K3NaMoWO8 (P3m1)

K3NaMoWO8 was built from K3NaMo2O8 (P-3m1) by replacing 50% of the Mo by W in an ordered pattern.

Method
We optimised the atoms and lattice with plane-wave r2SCAN in our DFT code, keeping the symmetry. We then ran G0W0@r2SCAN (VASP) on the result.

Computing times, on virtual CPUs of a shared Intel Xeon server
Method | k-points | One run
r2SCAN (our DFT code) | 5×5×3 | 63 s on 1 CPU
r2SCAN (our DFT code, second run) | 5×5×3 | 36 s on 1 CPU
TASK (VASP) | 5×5×3 | not given
HSE06 (our DFT code) | 3×3×2 | 70 s on 1 CPU
DD-r2SCANH (our DFT code) | 3×3×2 | 2 min on 1 CPU
G0W0@r2SCAN (VASP) | 3×3×2 | not given
evGW0@r2SCAN (VASP) | 2×2×2 | not given
G0W0+BSE (VASP) | 4×4×3 | not given
One run is the wall time to compute the 14-atom cell from scratch, at fixed geometry with those k-points, plus any analysis of its bands, orbitals and charges, which differs between methods. One run of DD-r2SCANH (our DFT code) leaves out the run for its permittivity. The time of a method with +BSE in its name includes its semilocal bands and screening, but not the run whose gap it borrows.

The G0W0@r2SCAN gap is rough, as its basis and k-mesh aren't fully converged. Spin-orbit coupling is left out of the properties listed below, though the crystal holds W.

Structure
{"space_group": "P3m1 (No. 156)", "abc_angstrom": [6.006, 6.006, 7.627], "angles": [90, 90, 120], "sites": [["O", "1b", 0.3333, 0.6667, 0.0186], ["O", "1c", 0.6667, 0.3333, 0.9829], ["O", "3d", 0.1742, 0.3483, 0.7], ["O", "3d", 0.3502, 0.1751, 0.2995], ["Na", "1a", 0, 0, 0.5006], ["K", "1a", 0, 0, 0.0009], ["K", "1b", 0.3333, 0.6667, 0.3475], ["K", "1c", 0.6667, 0.3333, 0.6508], ["W", "1b", 0.3333, 0.6667, 0.7865], ["Mo", "1c", 0.6667, 0.3333, 0.2134]]}

Properties
Property | Method and value
Band gap (eV) | r2SCAN gives 5.03, G0W0@r2SCAN gives 7.16
Formation energy (eV/atom) | r2SCAN gives −2.310
Volume per atom (Å³) | r2SCAN gives 17.02
Mean electronic permittivity | r2SCAN gives 2.62

In r2SCAN the gap is nearly direct; the valence edge is mainly O p; the conduction edge is mainly Mo d and O p. The self-consistent evGW0@r2SCAN in the program VASP gives a band gap of 7.46 eV. The machine-learned potential MACE-MPA-0 disagrees on the volume per atom, giving 18.60 Å³. Excitons were added by the Bethe-Salpeter equation (G0W0+BSE, in VASP), on PBEsol bands moved rigidly to the gap of G0W0@r2SCAN. In tests, such excitons' binding energies lay up to 35% above those of published calculations. The ions are held still. In a polar crystal their screening weakens the real binding, at times severalfold if it is well under 1 eV. The equation's k-mesh and limited bands can put its refractive index 5% off, or 10% near the absorption edge. Too narrow a borrowed gap puts the excitons too low by as much, and an index too high. In G0W0+BSE, the lowest direct exciton's binding energy is 3.12 eV, the lowest bright exciton's energy is 4.35 eV and the mean refractive index at 589 nm is 1.69. The binding energy counts from the smallest direct gap, and that exciton is dark or weak.

Stability
At 0 K, r2SCAN finds a vibration that is very soft or unstable.